Relaxed structures: TaCrMoC3

Biaxial strain was applied to TaCrMoC3 in the (0001) plane. Positive strain is tensile. The atoms and the rest of the lattice relaxed, so that the only stress is the imposed one.

TaCrMoC3 (P3m1), -2% biaxial strain in the (0001) plane, spin-polarized, relaxed in PBE:
{"group": "P3m1", "cell": {"a": 3.031, "c": 7.482}, "sites": [["C", "1a", 0, 0, 0.4973], ["C", "1b", "1/3", "2/3", 0.8502], ["C", "1c", "2/3", "1/3", 0.1529], ["Cr", "1a", 0, 0, 0.9997], ["Mo", "1b", "1/3", "2/3", 0.3256], ["Ta", "1c", "2/3", "1/3", 0.6743]]}

TaCrMoC3 (P3m1), -1% biaxial strain in the (0001) plane, spin-polarized, relaxed in PBE:
{"group": "P3m1", "cell": {"a": 3.062, "c": 7.415}, "sites": [["C", "1a", 0, 0, 0.497], ["C", "1b", "1/3", "2/3", 0.8494], ["C", "1c", "2/3", "1/3", 0.1526], ["Cr", "1a", 0, 0, 0.0017], ["Mo", "1b", "1/3", "2/3", 0.3248], ["Ta", "1c", "2/3", "1/3", 0.6744]]}

TaCrMoC3 (P3m1), +1% biaxial strain in the (0001) plane, spin-polarized, relaxed in PBE:
{"group": "P3m1", "cell": {"a": 3.124, "c": 7.282}, "sites": [["C", "1a", 0, 0, 0.4967], ["C", "1b", "1/3", "2/3", 0.8477], ["C", "1c", "2/3", "1/3", 0.1519], ["Cr", "1a", 0, 0, 0.0056], ["Mo", "1b", "1/3", "2/3", 0.3225], ["Ta", "1c", "2/3", "1/3", 0.6755]]}

TaCrMoC3 (P3m1), +2% biaxial strain in the (0001) plane, spin-polarized, relaxed in PBE:
{"group": "P3m1", "cell": {"a": 3.155, "c": 7.213}, "sites": [["C", "1a", 0, 0, 0.4966], ["C", "1b", "1/3", "2/3", 0.8468], ["C", "1c", "2/3", "1/3", 0.1513], ["Cr", "1a", 0, 0, 0.0079], ["Mo", "1b", "1/3", "2/3", 0.3209], ["Ta", "1c", "2/3", "1/3", 0.6766]]}

TaCrMoC3 (P3m1), +2% biaxial strain in the (0001) plane, other dimensions held, spin-polarized, relaxed in PBE:
{"group": "P3m1", "cell": {"a": 3.155, "c": 7.347}, "sites": [["C", "1a", 0, 0, 0.4969], ["C", "1b", "1/3", "2/3", 0.8458], ["C", "1c", "2/3", "1/3", 0.153], ["Cr", "1a", 0, 0, 0.0065], ["Mo", "1b", "1/3", "2/3", 0.3228], ["Ta", "1c", "2/3", "1/3", 0.6751]]}
